Relaxed structures: Ba2BiNbO6

In Ba2BiNbO6, every Ba atom was replaced by Ca, Sr or Pb. Each began in the structure of Ba2BiNbO6, and the atoms and the lattice relaxed within its symmetry.

Ba2BiNbO6 (C2/m), relaxed in LDA (GPAW):
{"group": "C2/m", "cell": {"a": 10.297, "b": 5.942, "c": 6.038, "beta": 125.25}, "sites": [["Ba", "4i", 0.2486, 0, 0.743], ["Bi", "2a", 0, 0, 0], ["Nb", "2d", 0, 0.5, 0.5], ["O", "4i", 0.2285, 0.5, 0.7969], ["O", "8j", 0.0379, 0.267, 0.3111]]}

Ba2BiNbO6 (C2/m), relaxed in OFR2 (VASP):
{"group": "C2/m", "cell": {"a": 10.391, "b": 6.007, "c": 6.088, "beta": 125.24}, "sites": [["Ba", "4i", 0.2487, 0, 0.7424], ["Bi", "2a", 0, 0, 0], ["Nb", "2d", 0, 0.5, 0.5], ["O", "4i", 0.2288, 0.5, 0.8004], ["O", "8j", 0.0396, 0.2668, 0.3123]]}

Ba2BiNbO6 (C2/m), relaxed in WC (SIESTA):
{"group": "C2/m", "cell": {"a": 10.427, "b": 6.022, "c": 6.121, "beta": 125.15}, "sites": [["Ba", "4i", 0.2481, 0, 0.7416], ["Bi", "2a", 0, 0, 0], ["Nb", "2d", 0, 0.5, 0.5], ["O", "4i", 0.2278, 0.5, 0.8001], ["O", "8j", 0.0404, 0.267, 0.3141]]}

Ca2BiNbO6 (C2/m), unstable to distortion according to a learned potential, relaxed in r2SCAN (VASP):
{"group": "C2/m", "cell": {"a": 9.901, "b": 5.85, "c": 5.779, "beta": 123.47}, "sites": [["Bi", "2a", 0, 0, 0], ["Ca", "4i", 0.2467, 0, 0.7135], ["Nb", "2d", 0, 0.5, 0.5], ["O", "4i", 0.2211, 0.5, 0.855], ["O", "8j", 0.0764, 0.2634, 0.3503]]}

Ca2BiNbO6 (C2/m), unstable to distortion according to a learned potential, relaxed in PBEsol (VASP):
{"group": "C2/m", "cell": {"a": 9.846, "b": 5.83, "c": 5.748, "beta": 123.44}, "sites": [["Bi", "2a", 0, 0, 0], ["Ca", "4i", 0.2469, 0, 0.7122], ["Nb", "2d", 0, 0.5, 0.5], ["O", "4i", 0.2208, 0.5, 0.8574], ["O", "8j", 0.0779, 0.2633, 0.3517]]}

Ca2BiNbO6 (C2/m), unstable to distortion according to a learned potential, relaxed in OFR2 (VASP):
{"group": "C2/m", "cell": {"a": 9.848, "b": 5.823, "c": 5.754, "beta": 123.43}, "sites": [["Bi", "2a", 0, 0, 0], ["Ca", "4i", 0.2467, 0, 0.7128], ["Nb", "2d", 0, 0.5, 0.5], ["O", "4i", 0.2211, 0.5, 0.8575], ["O", "8j", 0.0779, 0.2628, 0.3516]]}

Ca2BiNbO6 (C2/m), unstable to distortion according to a learned potential, relaxed in WC (SIESTA):
{"group": "C2/m", "cell": {"a": 9.871, "b": 5.832, "c": 5.781, "beta": 123.22}, "sites": [["Bi", "2a", 0, 0, 0], ["Ca", "4i", 0.2461, 0, 0.7115], ["Nb", "2d", 0, 0.5, 0.5], ["O", "4i", 0.2191, 0.5, 0.8572], ["O", "8j", 0.0796, 0.2629, 0.3544]]}

Sr2BiNbO6 (C2/m), unstable to distortion according to a learned potential, relaxed in r2SCAN (VASP):
{"group": "C2/m", "cell": {"a": 10.149, "b": 5.919, "c": 5.982, "beta": 124.43}, "sites": [["Bi", "2a", 0, 0, 0], ["Nb", "2d", 0, 0.5, 0.5], ["O", "4i", 0.2256, 0.5, 0.8283], ["O", "8j", 0.0594, 0.2646, 0.3332], ["Sr", "4i", 0.2465, 0, 0.7285]]}

Sr2BiNbO6 (C2/m), unstable to distortion according to a learned potential, relaxed in OFR2 (VASP):
{"group": "C2/m", "cell": {"a": 10.098, "b": 5.892, "c": 5.96, "beta": 124.38}, "sites": [["Bi", "2a", 0, 0, 0], ["Nb", "2d", 0, 0.5, 0.5], ["O", "4i", 0.2256, 0.5, 0.8306], ["O", "8j", 0.061, 0.2641, 0.3347], ["Sr", "4i", 0.2465, 0, 0.7279]]}

Sr2BiNbO6 (C2/m), unstable to distortion according to a learned potential, relaxed in WC (SIESTA):
{"group": "C2/m", "cell": {"a": 10.113, "b": 5.899, "c": 5.985, "beta": 124.16}, "sites": [["Bi", "2a", 0, 0, 0], ["Nb", "2d", 0, 0.5, 0.5], ["O", "4i", 0.224, 0.5, 0.8308], ["O", "8j", 0.0628, 0.2641, 0.3374], ["Sr", "4i", 0.2456, 0, 0.7261]]}

Pb2BiNbO6 (C2/m), unstable to distortion according to a learned potential, relaxed in LDA (GPAW):
{"group": "C2/m", "cell": {"a": 9.94, "b": 5.775, "c": 6.05, "beta": 124.39}, "sites": [["Bi", "2a", 0, 0, 0], ["Nb", "2d", 0, 0.5, 0.5], ["O", "4i", 0.2219, 0.5, 0.8186], ["O", "8j", 0.0657, 0.2591, 0.3433], ["Pb", "4i", 0.2451, 0, 0.7139]]}

Pb2BiNbO6 (C2/m), unstable to distortion according to a learned potential, relaxed in OFR2 (VASP):
{"group": "C2/m", "cell": {"a": 10.066, "b": 5.863, "c": 6.103, "beta": 124.45}, "sites": [["Bi", "2a", 0, 0, 0], ["Nb", "2d", 0, 0.5, 0.5], ["O", "4i", 0.2226, 0.5, 0.8185], ["O", "8j", 0.0645, 0.2597, 0.341], ["Pb", "4i", 0.2453, 0, 0.7136]]}

Pb2BiNbO6 (C2/m), unstable to distortion according to a learned potential, relaxed in WC (SIESTA):
{"group": "C2/m", "cell": {"a": 10.118, "b": 5.895, "c": 6.113, "beta": 124.27}, "sites": [["Bi", "2a", 0, 0, 0], ["Nb", "2d", 0, 0.5, 0.5], ["O", "4i", 0.222, 0.5, 0.8192], ["O", "8j", 0.0634, 0.2609, 0.3402], ["Pb", "4i", 0.2452, 0, 0.7187]]}

Sr2BiNbO6 (C2/m), held on the lattice of Ba2BiNbO6, relaxed in r2SCAN (VASP):
{"group": "C2/m", "cell": {"a": 10.462, "b": 6.046, "c": 6.113, "beta": 125.28}, "sites": [["Bi", "2a", 0, 0, 0], ["Nb", "2d", 0, 0.5, 0.5], ["O", "4i", 0.2251, 0.5, 0.8244], ["O", "8j", 0.0561, 0.2667, 0.3314], ["Sr", "4i", 0.2477, 0, 0.7282]]}

Sr2BiNbO6 (C2/m), held on the lattice of Ba2BiNbO6, relaxed in PBEsol (VASP):
{"group": "C2/m", "cell": {"a": 10.378, "b": 6.002, "c": 6.084, "beta": 125.2}, "sites": [["Bi", "2a", 0, 0, 0], ["Nb", "2d", 0, 0.5, 0.5], ["O", "4i", 0.2248, 0.5, 0.8274], ["O", "8j", 0.0585, 0.2662, 0.334], ["Sr", "4i", 0.2475, 0, 0.7262]]}

Sr2BiNbO6 (C2/m), held on the lattice of Ba2BiNbO6, relaxed in OFR2 (VASP):
{"group": "C2/m", "cell": {"a": 10.391, "b": 6.008, "c": 6.088, "beta": 125.23}, "sites": [["Bi", "2a", 0, 0, 0], ["Nb", "2d", 0, 0.5, 0.5], ["O", "4i", 0.2253, 0.5, 0.8273], ["O", "8j", 0.0579, 0.2661, 0.3331], ["Sr", "4i", 0.2476, 0, 0.7273]]}

Sr2BiNbO6 (C2/m), held on the lattice of Ba2BiNbO6, relaxed in WC (SIESTA):
{"group": "C2/m", "cell": {"a": 10.427, "b": 6.021, "c": 6.121, "beta": 125.15}, "sites": [["Bi", "2a", 0, 0, 0], ["Nb", "2d", 0, 0.5, 0.5], ["O", "4i", 0.2238, 0.5, 0.8277], ["O", "8j", 0.0597, 0.2663, 0.3361], ["Sr", "4i", 0.2471, 0, 0.7251]]}
